Computed properties of TaTiRh2 (P4/mmm)

This crystal was modelled from TiRu (Pm-3m) by replacing 50% of the Ti by Ta in an ordered pattern, then replacing Ru by Rh.

Method
We optimised the atoms and lattice with plane-wave r2SCAN in VASP, keeping the symmetry. We then ran RPA@r2SCAN (VASP) on the result. For comparison we relaxed it with PBEsol (Quantum ESPRESSO).

Computing times, on virtual CPUs of a shared Intel Xeon server
Method | k-points | One run
r2SCAN (VASP) | 9×9×13 | not given
r2SCAN (GPAW) | 9×9×13 | 2.4 min on 6 CPUs
PBEsol (Quantum ESPRESSO) | 9×9×13 | not given
LAK (VASP) | 9×9×13 | not given
TM (VASP) | 9×9×13 | not given
RPA@r2SCAN (VASP) | n/a | not given
PBEsol+DMFT (w2dynamics) | 18×12×12 | not given
One run is the wall time to compute the 4-atom cell from scratch, at fixed geometry with those k-points, plus any analysis of its bands, orbitals and charges, which differs between methods. The RPA's time for a cell covers about twenty starts of its program, on the primitive cell and several k-meshes, which count as one run. DMFT's k-points and times are for primitive cells, which can have fewer atoms, and one run covers its bands and all the iterations of its loop.

A machine-learned potential finds that this structure, once disturbed, distorts and gains at least 75 meV per atom. The RPA's numerical error is about 5 meV per atom in a crystal with a clear gap and 15 in one without, or at times three times that, so it doesn't resolve smaller differences. The Fermi velocity is from interpolated bands, which at times puts it 10 to 20% too low. The density of states is a broadened average over interpolated bands, and can be 20% or more from the value at the Fermi level itself.

Structure
data_TaTiRh2
_symmetry_space_group_name_H-M 'P4/mmm'
_symmetry_Int_Tables_number 123
_cell_length_a 4.647
_cell_length_b 4.647
_cell_length_c 2.862
_cell_angle_alpha 90
_cell_angle_beta 90
_cell_angle_gamma 90
loop_
_atom_site_label
_atom_site_fract_x
_atom_site_fract_y
_atom_site_fract_z
Ta1 0 0 0
Ti1 0.5 0.5 0
Rh1 0 0.5 0.5

Stability
At 0 K, the machine-learned potential PET-OMat-S finds it unstable, with imaginary vibration at the zone centre (down to 112i cm⁻¹).

Properties
Property | r2SCAN | PBEsol | RPA@r2SCAN
Formation energy (eV/atom) | −0.559 | −0.530 | −0.517
Volume per atom (Å³) | 15.45 | 15.14 | n/a
Density of states at E_F (states/eV per atom) | 1.03 | 1.09 | n/a
Mean Fermi velocity (10⁵ m/s) | 4.3 | 4.2 | n/a

It has no band gap in r2SCAN, and the states at the Fermi level are mainly Rh d, Ti d and Ta d. Dynamical mean-field theory (PBEsol+DMFT in w2dynamics; U = 4.5 eV and J = 0.67 eV on Rh d; U = 3.7 eV and J = 0.57 eV on Ti d) describes the paramagnet at 600 K. Such results depend on U and J. The paramagnet is a Fermi liquid. It has a mass enhancement of 1.1 and no large unscreened d moment.